Relaxed structures: Bi2Se2Te

Biaxial strain was applied to a sheet of Bi2Se2Te in its plane. Positive strain is tensile. Only the atoms relaxed in the strained cells.

A sheet of Bi2Se2Te, relaxed in PBE (GPAW):
5
Lattice="4.2653 0 0 -2.1327 3.6939 0 0 0 20.2622" pbc="T T F"
Se 0 2.463 6.477
Bi 2.133 1.231 7.992
Te 0 0 10.131
Bi 0 2.463 12.27
Se 2.133 1.231 13.785

A sheet of Bi2Se2Te, relaxed in r2SCAN (VASP):
5
Lattice="4.2455 0 0 -2.1227 3.6767 0 0 0 20.2622" pbc="T T F"
Se 0 2.451 6.497
Bi 2.123 1.226 7.995
Te 0 0 10.131
Bi 0 2.451 12.267
Se 2.123 1.226 13.765

A sheet of Bi2Se2Te, -2% biaxial strain in its plane, relaxed in PBE (GPAW):
5
Lattice="4.1801 0 0 -2.09 3.6201 0 0 0 20.2622" pbc="T T F"
Se 0 2.413 6.401
Bi 2.09 1.207 7.96
Te 0 0 10.131
Bi 0 2.413 12.302
Se 2.09 1.207 13.861

A sheet of Bi2Se2Te, -2% biaxial strain in its plane, relaxed in LDA (VASP):
5
Lattice="4.0833 0 0 -2.0417 3.5363 0 0 0 20.2622" pbc="T T F"
Se 0 2.358 6.441
Bi 2.042 1.179 7.996
Te 0 0 10.131
Bi 0 2.358 12.266
Se 2.042 1.179 13.821

A sheet of Bi2Se2Te, -1% biaxial strain in its plane, relaxed in PBE (GPAW):
5
Lattice="4.2227 0 0 -2.1114 3.657 0 0 0 20.2622" pbc="T T F"
Se 0 2.438 6.439
Bi 2.111 1.219 7.976
Te 0 0 10.131
Bi 0 2.438 12.286
Se 2.111 1.219 13.823

A sheet of Bi2Se2Te, -1% biaxial strain in its plane, relaxed in LDA (VASP):
5
Lattice="4.125 0 0 -2.0625 3.5723 0 0 0 20.2622" pbc="T T F"
Se 0 2.382 6.481
Bi 2.062 1.191 8.013
Te 0 0 10.131
Bi 0 2.382 12.249
Se 2.062 1.191 13.782

A sheet of Bi2Se2Te, +1% biaxial strain in its plane, relaxed in PBE (GPAW):
5
Lattice="4.308 0 0 -2.154 3.7309 0 0 0 20.2622" pbc="T T F"
Se 0 2.487 6.517
Bi 2.154 1.244 8.009
Te 0 0 10.131
Bi 0 2.487 12.253
Se 2.154 1.244 13.745

A sheet of Bi2Se2Te, +1% biaxial strain in its plane, relaxed in LDA (VASP):
5
Lattice="4.2083 0 0 -2.1042 3.6445 0 0 0 20.2622" pbc="T T F"
Se 0 2.43 6.56
Bi 2.104 1.215 8.047
Te 0 0 10.131
Bi 0 2.43 12.215
Se 2.104 1.215 13.702

A sheet of Bi2Se2Te, +2% biaxial strain in its plane, relaxed in PBE (GPAW):
5
Lattice="4.3507 0 0 -2.1753 3.7678 0 0 0 20.2622" pbc="T T F"
Se 0 2.512 6.556
Bi 2.175 1.256 8.024
Te 0 0 10.131
Bi 0 2.512 12.238
Se 2.175 1.256 13.706

A sheet of Bi2Se2Te, +2% biaxial strain in its plane, relaxed in LDA (VASP):
5
Lattice="4.25 0 0 -2.125 3.6806 0 0 0 20.2622" pbc="T T F"
Se 0 2.454 6.601
Bi 2.125 1.227 8.064
Te 0 0 10.131
Bi 0 2.454 12.198
Se 2.125 1.227 13.662

A sheet of Bi2Se2Te, +2% biaxial strain in its plane, relaxed in r2SCAN (VASP):
5
Lattice="4.33 0 0 -2.165 3.7499 0 0 0 20.2622" pbc="T T F"
Se 0 2.5 6.577
Bi 2.165 1.25 8.029
Te 0 0 10.131
Bi 0 2.5 12.233
Se 2.165 1.25 13.685
